Mg2PtAg (Cmmm)

This crystal was derived from Mg2PtPd (Cmmm) by replacing Pd by Ag.

How was it computed?
Structure relaxed by r2SCAN in our DFT code. Relaxed separately: the hybrid HSE06 (our DFT code).

Computing times, on virtual CPUs of a shared AMD EPYC server
Method | k-points | One run
r2SCAN (our DFT code) | 8×8×12 | 59 s on 1 CPU
r2SCAN (VASP) | 8×8×12 | not given
TM (VASP) | 8×8×12 | not given
r2SCAN+SOC (our DFT code) | 8×8×12 | 1.9 min on 1 CPU
HSE06 (our DFT code) | 7×7×10 | 48 s on 4 CPUs
One run is the wall time to compute the 4-atom cell from scratch, at fixed geometry with those k-points, plus any analysis of its bands, orbitals and charges, which differs between methods.

To within 0.02 Å, the relaxed crystal has the higher symmetry P4/mmm. In a test of crystals so near a higher symmetry, about one in twenty had stopped over 1 meV per atom short of its minimum. The plasma energy is the unscreened one, from the bands' slopes on the Fermi surface, which was sampled on a fine grid of its own, and not on the k-mesh. It is not the plasmon's energy, which is shifted by transitions between bands. Among metals that have been measured, Drude fits to optical data mostly come within 10% of such values for simple and noble metals. They are up to about 40% lower for transition metals and their compounds, and lower still for strongly correlated ones. The mean over directions is a root mean square. Spin-orbit coupling can matter with Pt: in tests on metals with 5d elements, it lowered the plasma energy by 5% typically and 17% at most. The product ρλ of resistivity and mean free path follows from the Fermi surface alone, which was sampled on a fine grid of its own, and not on the k-mesh. It assumes one mean free path λ for all electrons, and gives neither ρ nor λ by itself. The smaller it is, the less resistivity a thin film's or wire's surfaces add. As a guide to real films it is rough: among metals that have been measured, fits to resistivity against thickness match it for some, and are larger for most, at times tenfold. The mean over directions is a harmonic one. Spin-orbit coupling can matter with Pt: in tests on W and Pt, it raised ρλ by 10 to 25%. HSE06 tends to make a metal's bands too wide and its moments too large, so a GGA is often nearer to measurement.

Where are the atoms?
data_Mg2PtAg
_symmetry_space_group_name_H-M 'Cmmm'
_symmetry_Int_Tables_number 65
_cell_length_a 6.585
_cell_length_b 6.588
_cell_length_c 3.05
_cell_angle_alpha 90
_cell_angle_beta 90
_cell_angle_gamma 90
loop_
_atom_site_label
_atom_site_fract_x
_atom_site_fract_y
_atom_site_fract_z
Mg1 0.25 0.25 0
Ag1 0 0.5 0.5
Pt1 0 0 0.5

What is known of its stability?
At 0 K, PBEsol in our DFT code finds an imaginary vibration in a supercell of 144 atoms, which may only come from too few k-points, though HSE06 finds no imaginary vibration at the zone centre.

What does the calculation predict?
Property | Method and value
Formation energy (eV/atom) | r2SCAN gives −0.547, HSE06 gives −0.587
Volume per atom (Å³) | r2SCAN gives 16.54, HSE06 gives 16.72
Drude plasma energy (mean over directions), in eV | r2SCAN gives 7.12
Resistivity times mean free path, ρλ (mean over directions), in 10⁻¹⁶ Ω m² | r2SCAN gives 10.6

It has no band gap in r2SCAN. It has none in HSE06 either. The force field EAM has no result, as it relaxes the crystal to another structure.